Relaxed structures: Y2Pt4InGa3

One point defect at a time was put into Y2Pt4InGa3: Ga vacancy (5-fold site); Pt vacancy (site 3 of 3). The perfect cell has 30 atoms. Its lattice was held, and the atoms relaxed.

Y2Pt4InGa3 (P-4m2), relaxed in r2SCAN:
{"group": "P-4m2", "cell": {"a": 4.103, "c": 11.257}, "sites": [["Ga", "1d", 0, 0, 0.5], ["Ga", "2g", 0, 0.5, 0.1293], ["In", "1c", 0.5, 0.5, 0.5], ["Pt", "1a", 0, 0, 0], ["Pt", "1b", 0.5, 0.5, 0], ["Pt", "2g", 0, 0.5, 0.3453], ["Y", "2g", 0, 0.5, 0.7558]]}

Y2Pt4InGa3 (P-4m2), relaxed in PBEsol:
{"group": "P-4m2", "cell": {"a": 4.057, "c": 11.306}, "sites": [["Ga", "1d", 0, 0, 0.5], ["Ga", "2g", 0, 0.5, 0.1301], ["In", "1c", 0.5, 0.5, 0.5], ["Pt", "1a", 0, 0, 0], ["Pt", "1b", 0.5, 0.5, 0], ["Pt", "2g", 0, 0.5, 0.3443], ["Y", "2g", 0, 0.5, 0.7573]]}

Y2Pt4InGa3 (P-4m2), relaxed in r2SCAN+SOC:
{"group": "P-4m2", "cell": {"a": 4.097, "c": 11.253}, "sites": [["Ga", "1d", 0, 0, 0.5], ["Ga", "2g", 0, 0.5, 0.1297], ["In", "1c", 0.5, 0.5, 0.5], ["Pt", "1a", 0, 0, 0], ["Pt", "1b", 0.5, 0.5, 0], ["Pt", "2g", 0, 0.5, 0.3456], ["Y", "2g", 0, 0.5, 0.7559]]}

A neutral Ga vacancy (5-fold site) in Y2Pt4InGa3 (P-4m2), 30-atom cell, relaxed in r2SCAN:
29
Lattice="4.1028 4.1028 0 -8.2055 4.1028 0 0 0 11.2568" pbc="T T T"
Ga -6.19 4.139 1.373
Ga -2.018 4.061 1.373
Ga 2.051 4.1 1.381
Y -4.103 2.057 2.518
Y -4.105 6.143 2.518
Y -0.001 2.049 2.742
Pt -5.974 4.118 3.846
Pt -2.234 4.083 3.846
Pt 2.051 4.1 3.863
Ga -0.005 4.3 5.324
Ga -4.099 8.003 5.324
In -2.052 6.152 5.646
Ga -4.104 4.1 5.688
In 1.681 2.037 5.818
In -1.683 2.061 5.818
Pt -3.985 2.001 7.271
Pt -4.222 6.199 7.271
Y -6.193 4.104 8.521
Y -2.014 4.096 8.521
Y 2.051 4.1 8.599
Pt -0.001 2.049 8.975
Ga 0.018 6.136 9.752
Ga -4.122 6.167 9.752
Pt -0.013 0.087 11.129
Pt -1.963 2.036 11.128
Pt 1.961 2.061 11.128
Pt 0.011 4.011 11.129
Pt -4.104 4.1 11.192
Pt -2.052 6.152 11.213

A neutral Ga vacancy (5-fold site) in Y2Pt4InGa3 (P-4m2), 30-atom cell, relaxed in PBEsol:
29
Lattice="4.0575 4.0575 0 -8.1149 4.0575 0 0 0 11.3065" pbc="T T T"
Ga -1.994 3.998 1.395
Ga -6.122 4.112 1.395
Ga 2.028 4.055 1.386
Y -4.04 6.091 2.504
Y -0.019 6.076 2.504
Y -0.001 2.026 2.777
Pt -2.26 4.006 3.859
Pt -5.856 4.104 3.859
Pt 2.028 4.055 3.865
Ga -0.014 4.26 5.329
Ga -4.045 7.907 5.329
In -2.03 6.084 5.638
Ga -4.058 4.055 5.744
In -1.659 2.028 5.87
In 1.657 2.024 5.87
Pt 0.098 6.021 7.311
Pt -4.158 6.146 7.311
Y -6.117 4.058 8.566
Y -2 4.051 8.566
Y 2.028 4.055 8.659
Pt -0.001 2.026 9.053
Ga -4.064 6.093 9.779
Ga 0.005 6.074 9.779
Pt -0.007 0.084 11.165
Pt -1.947 2.013 11.157
Pt 1.945 2.04 11.157
Pt 0.005 3.968 11.165
Pt -4.058 4.055 11.245
Pt -2.03 6.084 11.279

A neutral Pt vacancy (site 3 of 3) in Y2Pt4InGa3 (P-4m2), 30-atom cell, relaxed in r2SCAN:
29
Lattice="4.1028 4.1028 0 -8.2055 4.1028 0 0 0 11.2568" pbc="T T T"
Ga -6.154 4.112 1.46
Ga -2.051 4.094 1.46
Ga 2.051 4.103 1.457
Y -4.107 2.053 2.708
Y -4.099 6.153 2.708
Y 0 2.051 2.78
Pt -5.996 4.102 3.918
Pt -2.209 4.103 3.918
Pt 2.051 4.103 3.916
Ga 0 4.232 5.457
Ga -4.103 8.077 5.457
In -2.051 6.154 5.71
In 1.749 2.036 5.784
In -1.749 2.067 5.784
Ga -4.103 4.103 5.758
Pt 0.139 6.046 7.324
Pt -4.242 6.262 7.324
Y -6.115 4.045 8.508
Y -2.09 4.161 8.508
Y 2.051 4.103 8.619
Ga 0 2.051 9.696
Ga 0.008 6.147 9.776
Ga -4.111 6.161 9.776
Pt 0.004 0.018 11.237
Pt -2.035 2.052 11.239
Pt 2.035 2.05 11.239
Pt -4.103 4.103 11.228
Pt -0.004 4.085 11.237
Pt -2.051 6.154 11.246

A neutral Pt vacancy (site 3 of 3) in Y2Pt4InGa3 (P-4m2), 30-atom cell, relaxed in PBEsol:
29
Lattice="4.0575 4.0575 0 -8.1149 4.0575 0 0 0 11.3065" pbc="T T T"
Pt -2.029 6.086 0.012
Ga -2.03 4.032 1.483
Ga -6.085 4.083 1.483
Ga 2.029 4.057 1.464
Y -4.039 6.108 2.685
Y -0.019 6.065 2.685
Y 0 2.029 2.804
Pt -2.246 4.039 3.934
Pt -5.869 4.076 3.934
Pt 2.029 4.057 3.92
Ga -0.012 4.201 5.452
Ga -4.046 7.972 5.452
In -2.029 6.086 5.724
In -1.721 2.034 5.835
In 1.721 2.023 5.835
Ga -4.057 4.057 5.823
Pt 0.129 5.964 7.375
Pt -4.186 6.208 7.375
Y -6.046 4 8.556
Y -2.069 4.115 8.556
Y 2.029 4.057 8.688
Ga 0 2.029 9.69
Ga -4.059 6.094 9.818
Ga 0.001 6.078 9.818
Pt 0.008 0.026 11.281
Pt -2.007 2.028 11.274
Pt 2.007 2.029 11.274
Pt -0.008 4.031 11.281
Pt -4.057 4.057 11.283

A neutral Pt vacancy (site 3 of 3) in Y2Pt4InGa3 (P-4m2), 30-atom cell, relaxed in r2SCAN+SOC:
29
Lattice="4.0972 4.0972 0 -8.1944 4.0972 0 0 0 11.2526" pbc="T T T"
Ga -6.145 4.105 1.464
Ga -2.049 4.089 1.464
Ga 2.049 4.097 1.458
Y -4.092 6.145 2.708
Y -0.005 6.147 2.708
Y 0 2.049 2.778
Pt -5.995 4.095 3.92
Pt -2.2 4.1 3.92
Pt 2.049 4.097 3.914
Ga 0.002 4.229 5.455
Ga -4.099 8.063 5.455
In -2.049 6.146 5.712
In 1.749 2.034 5.776
In -1.749 2.063 5.776
Ga -4.097 4.097 5.753
Pt 0.142 6.039 7.32
Pt -4.239 6.252 7.32
Y -6.103 4.038 8.508
Y -2.091 4.156 8.508
Y 2.049 4.097 8.616
Ga 0 2.049 9.692
Ga 0.009 6.137 9.77
Ga -4.106 6.154 9.77
Pt 0.005 0.018 11.233
Pt 2.032 2.047 11.235
Pt -2.032 2.05 11.235
Pt -4.097 4.097 11.223
Pt -0.005 4.079 11.233
Pt -2.049 6.146 11.241
